Relaxed structures: SrPdF6

In SrPdF6, every Sr atom was replaced by Ca or Ba. Each began in the structure of SrPdF6, and the atoms and the lattice relaxed within its symmetry.

SrPdF6 (Fm-3m), relaxed in r2SCAN+SOC (our DFT code):
{"group": "Fm-3m", "cell": {"a": 8.604}, "sites": [["F", "24e", 0, 0, 0.2782], ["Pd", "4b", 0, 0, 0.5], ["Sr", "4a", 0, 0, 0]]}

SrPdF6 (Fm-3m), relaxed in HSE12s (VASP):
{"group": "Fm-3m", "cell": {"a": 8.564}, "sites": [["F", "24e", 0, 0, 0.28], ["Pd", "4b", 0, 0, 0.5], ["Sr", "4a", 0, 0, 0]]}

CaPdF6 (Fm-3m), relaxed in r2SCAN (our DFT code):
{"group": "Fm-3m", "cell": {"a": 8.283}, "sites": [["Ca", "4a", 0, 0, 0], ["F", "24e", 0, 0, 0.2699], ["Pd", "4b", 0, 0, 0.5]]}

CaPdF6 (Fm-3m), relaxed in r2SCAN+SOC (our DFT code):
{"group": "Fm-3m", "cell": {"a": 8.284}, "sites": [["Ca", "4a", 0, 0, 0], ["F", "24e", 0, 0, 0.2699], ["Pd", "4b", 0, 0, 0.5]]}

CaPdF6 (Fm-3m), relaxed in HSE12s (VASP):
{"group": "Fm-3m", "cell": {"a": 8.258}, "sites": [["Ca", "4a", 0, 0, 0], ["F", "24e", 0, 0, 0.2721], ["Pd", "4b", 0, 0, 0.5]]}

BaPdF6 (Fm-3m), relaxed in r2SCAN (our DFT code):
{"group": "Fm-3m", "cell": {"a": 8.95}, "sites": [["Ba", "4a", 0, 0, 0], ["F", "24e", 0, 0, 0.2865], ["Pd", "4b", 0, 0, 0.5]]}

BaPdF6 (Fm-3m), relaxed in r2SCAN+SOC (our DFT code):
{"group": "Fm-3m", "cell": {"a": 8.95}, "sites": [["Ba", "4a", 0, 0, 0], ["F", "24e", 0, 0, 0.2864], ["Pd", "4b", 0, 0, 0.5]]}

BaPdF6 (Fm-3m), relaxed in HSE12s (VASP):
{"group": "Fm-3m", "cell": {"a": 8.892}, "sites": [["Ba", "4a", 0, 0, 0], ["F", "24e", 0, 0, 0.2878], ["Pd", "4b", 0, 0, 0.5]]}

CaPdF6 (Fm-3m), held on the lattice of SrPdF6, relaxed in r2SCAN (our DFT code):
{"group": "Fm-3m", "cell": {"a": 8.603}, "sites": [["Ca", "4a", 0, 0, 0], ["F", "24e", 0, 0, 0.2752], ["Pd", "4b", 0, 0, 0.5]]}

CaPdF6 (Fm-3m), held on the lattice of SrPdF6, relaxed in PBEsol (our DFT code):
{"group": "Fm-3m", "cell": {"a": 8.566}, "sites": [["Ca", "4a", 0, 0, 0], ["F", "24e", 0, 0, 0.2745], ["Pd", "4b", 0, 0, 0.5]]}

CaPdF6 (Fm-3m), held on the lattice of SrPdF6, relaxed in r2SCAN+SOC (our DFT code):
{"group": "Fm-3m", "cell": {"a": 8.604}, "sites": [["Ca", "4a", 0, 0, 0], ["F", "24e", 0, 0, 0.2751], ["Pd", "4b", 0, 0, 0.5]]}

CaPdF6 (Fm-3m), held on the lattice of SrPdF6, relaxed in HSE06 (our DFT code):
{"group": "Fm-3m", "cell": {"a": 8.599}, "sites": [["Ca", "4a", 0, 0, 0], ["F", "24e", 0, 0, 0.2769], ["Pd", "4b", 0, 0, 0.5]]}

CaPdF6 (Fm-3m), held on the lattice of SrPdF6, relaxed in HSE12s (VASP):
{"group": "Fm-3m", "cell": {"a": 8.564}, "sites": [["Ca", "4a", 0, 0, 0], ["F", "24e", 0, 0, 0.2774], ["Pd", "4b", 0, 0, 0.5]]}
